WTiC2 (P3m1)

This crystal was derived from WSiC2 (P3m1; itself made from SiC by substitution) by replacing Si by Ti.

Method
PBEsol: plane-wave DFT (GPAW), gave the structure
PET-OMat-S: machine-learned potential, relaxed for itself

Computing times, on virtual CPUs of a shared server
Method | k-points | One run
PBEsol (GPAW) | 13×13×2 | 2.1 min on 8 CPUs
MS2 (VASP) | 13×13×2 | not given
PET-OMat-S | n/a | under 1 s on 1 CPU
One run is the wall time to compute the 12-atom cell from scratch, at fixed geometry with those k-points, plus any analysis of its bands, orbitals and charges, which differs between methods.

The cell's proportions changed by 41% as it relaxed. A machine-learned potential finds that this structure, once disturbed, distorts and gains at least 332 meV per atom. The density of states is a broadened average over interpolated bands, and can be 20% or more from the value at the Fermi level itself. The formation energy's elemental references include diamond-cubic C.

Structure
The crystal is trigonal, P3m1 (No. 156), with a = 3.519 Å, c = 13.376 Å. Its sites are C 1a (0, 0, 0.8403), 1a (0, 0, 0.3797), 1b (1/3, 2/3, 0.6841), 1c (2/3, 1/3, 0.2072), 1c (2/3, 1/3, 0.5303), 1b (1/3, 2/3, 0.0109); Ti 1b (1/3, 2/3, 0.8487), 1c (2/3, 1/3, 0.3607), 1b (1/3, 2/3, 0.1706); W 1c (2/3, 1/3, 0.6911), 1a (0, 0, 0.5261), 1a (0, 0, 0.9964).

Stability
At 0 K, PET-OMat-S finds it unstable against strain. In PBEsol it is unstable against its elements.

Properties
Formation energy (eV/atom): PBEsol gives 0.105, PET-OMat-S gives 0.042
Volume per atom (Å³): PBEsol gives 11.96, PET-OMat-S gives 11.84
Density of states within 0.4 eV of E_F (states/eV per atom): PBEsol gives 0.52

It has no band gap in PBEsol, and the states at the Fermi level are mainly W d and Ti d.